Monoclinic Cs2LaBiSe4 from first principles

The starting structure is a calculated one from the Alexandria database (agm004824503).

Method
Our DFT code relaxed the cell in r2SCAN, with our DFT code's soft PAW datasets, plane waves to 500 eV, Gaussian smearing of 0.02 eV. That geometry also served for the hybrid HSE06 (PySCF). A copy was also relaxed with PBEsol (our DFT code).

Computing times, on virtual CPUs of a shared AMD EPYC server
Method | k-points | One run
r2SCAN (our DFT code) | 4×6×3 | 81 s on 1 CPU
PBEsol (our DFT code) | 4×6×3 | 42 s on 1 CPU
r2SCAN+D4 (our DFT code) | 4×6×3 | 29 s on 1 CPU
TPSSh (VASP) | 2×3×2 | not given
HSE06 (PySCF) | 2×3×2 | not given
One run is the wall time to compute the 8-atom cell from scratch, at fixed geometry with those k-points, plus any analysis of its bands, orbitals and charges, which differs between methods.

The HSE06 k-mesh misses a band edge, which was reached by a step of 0.11 eV along the r2SCAN bands. Spin-orbit coupling is left out of the properties listed below, though the crystal holds Bi.

Structure
{"space_group": "P2/m (No. 10)", "abc_angstrom": [7.645, 4.421, 8.759], "angles": [90, 106.94, 90], "sites": [["Se", "2m", 0.2347, 0, 0.6924], ["Se", "2n", 0.2733, 0.5, 0.3082], ["Cs", "1a", 0, 0, 0], ["Cs", "1e", 0.5, 0.5, 0], ["La", "1f", 0, 0.5, 0.5], ["Bi", "1g", 0.5, 0, 0.5]]}

Cs has 6 Se at 3.61 to 3.65 Å; La has 6 Se at 3.03 to 3.04 Å; Bi has 6 Se at 2.99 to 3.00 Å.

Properties
Property | r2SCAN | HSE06 | PBEsol
Band gap (eV) | 2.01 | 2.26 | 1.69
Formation energy (eV/atom) | −1.498 | n/a | −1.287
Volume per atom (Å³) | 35.40 | n/a | 33.99
Mean static permittivity | n/a | n/a | 23.8
Bulk modulus (GPa) | n/a | n/a | 35
Harmonic-mean electron mass (m_e) | 0.351 | n/a | 0.316

In r2SCAN the gap is indirect; the valence edge is mainly Se p.

Stability
At 0 K, r2SCAN finds a vibration that is very soft or unstable, though PBEsol finds no imaginary vibration at the zone centre.